Relaxed structures: MgNi2In

The crystal structure of MgNi2In was changed from Fm-3m to P4/mmm or P63/mmc. The composition was held, and the atoms and the lattice relaxed within each structure's symmetry.

MgNi2In (Fm-3m), relaxed in MS-PBEl (VASP):
{"group": "Fm-3m", "cell": {"a": 6.127}, "sites": [["In", "4b", 0, 0, 0.5], ["Mg", "4a", 0, 0, 0], ["Ni", "8c", 0.25, 0.25, 0.25]]}

MgNi2In (Fm-3m), relaxed in TPSS (VASP):
{"group": "Fm-3m", "cell": {"a": 6.13}, "sites": [["In", "4b", 0, 0, 0.5], ["Mg", "4a", 0, 0, 0], ["Ni", "8c", 0.25, 0.25, 0.25]]}

MgNi2In (P4/mmm), relaxed in MS-PBEl (VASP):
{"group": "P4/mmm", "cell": {"a": 4.258, "c": 3.192}, "sites": [["In", "1c", 0.5, 0.5, 0], ["Mg", "1a", 0, 0, 0], ["Ni", "2e", 0, 0.5, 0.5]]}

MgNi2In (P4/mmm), relaxed in TPSS (VASP):
{"group": "P4/mmm", "cell": {"a": 4.268, "c": 3.173}, "sites": [["In", "1c", 0.5, 0.5, 0], ["Mg", "1a", 0, 0, 0], ["Ni", "2e", 0, 0.5, 0.5]]}

MgNi2In (P63/mmc), relaxed in MS-PBEl (VASP):
{"group": "P6_3/mmc", "cell": {"a": 4.29, "c": 7.575}, "sites": [["In", "2c", "1/3", "2/3", 0.25], ["Mg", "2a", 0, 0, 0], ["Ni", "4f", "1/3", "2/3", 0.5917]]}

MgNi2In (P63/mmc), relaxed in TPSS (VASP):
{"group": "P6_3/mmc", "cell": {"a": 4.281, "c": 7.604}, "sites": [["In", "2c", "1/3", "2/3", 0.25], ["Mg", "2a", 0, 0, 0], ["Ni", "4f", "1/3", "2/3", 0.5913]]}
